NbTa4Mo4 (Imm2)

This crystal was modelled from NbMo8 (I4/mmm) by replacing 50% of the Mo by Ta in an ordered pattern.

Method
r2SCAN: meta-GGA DFT (our DFT code), gave the structure
HSE06: hybrid DFT (our DFT code), relaxed for itself
PBEsol: plane-wave DFT (our DFT code), relaxed for itself

Computing times, on virtual CPUs of a shared AMD EPYC server
Method | k-points | One run
r2SCAN (our DFT code) | 11×11×11 | 4.7 min on 2 CPUs
r2SCAN (VASP) | 11×11×11 | not given
PBEsol (our DFT code) | 11×11×11 | 3.6 min on 1 CPU
r2SCAN+D3(BJ) (our DFT code) | 11×11×11 | 1.7 min on 2 CPUs
HSE06 (our DFT code) | 10×10×10 | 2 min on 16 CPUs
One run is the wall time to compute the 9-atom cell from scratch, at fixed geometry with those k-points, plus any analysis of its bands, orbitals and charges, which differs between methods.

HSE06 tends to make a metal's bands too wide and its moments too large, so a GGA is often nearer to measurement. The density of states is a broadened average over interpolated bands, and can be 20% or more from the value at the Fermi level itself.

Properties
Property | r2SCAN | HSE06 | PBEsol
Formation energy (eV/atom) | −0.156 | −0.174 | −0.150
Volume per atom (Å³) | 16.81 | 16.71 | 16.46
Bulk modulus (GPa) | n/a | n/a | 235
Density of states within 0.4 eV of E_F (states/eV per atom) | 0.76 | 0.64 | 0.76
Shear modulus (GPa) | n/a | n/a | 88
Debye temperature from elasticity (K) | n/a | n/a | 336

It has no band gap in r2SCAN, and the states at the Fermi level are mainly Mo d and Ta d. It has none in HSE06 either. The machine-learned potential SevenNet-l3i5 disagrees on the shear modulus, giving 42 GPa.

Stability
At 0 K, PBEsol finds no imaginary vibration at the zone centre. Its r2SCAN energy of mixing from NbMo8 and NbTa8 in the I4/mmm structure is −136 meV/atom.

Structure
The crystal is orthorhombic (Imm2). Its primitive cell in extended XYZ format, in Å:
9
Lattice="0 0 -3.2131 4.8285 -4.8763 -1.6065 -4.8285 -4.8763 1.6065" pbc="T T T"
Nb 0 -9.683 0
Ta -1.609 -1.696 -1.607
Ta 1.609 -1.696 -1.607
Ta -1.577 -4.844 -1.607
Ta 1.577 -4.844 -1.607
Mo 1.582 -8.095 -1.607
Mo -1.582 -8.095 -1.607
Mo 0 -6.544 0
Mo 0 -3.265 0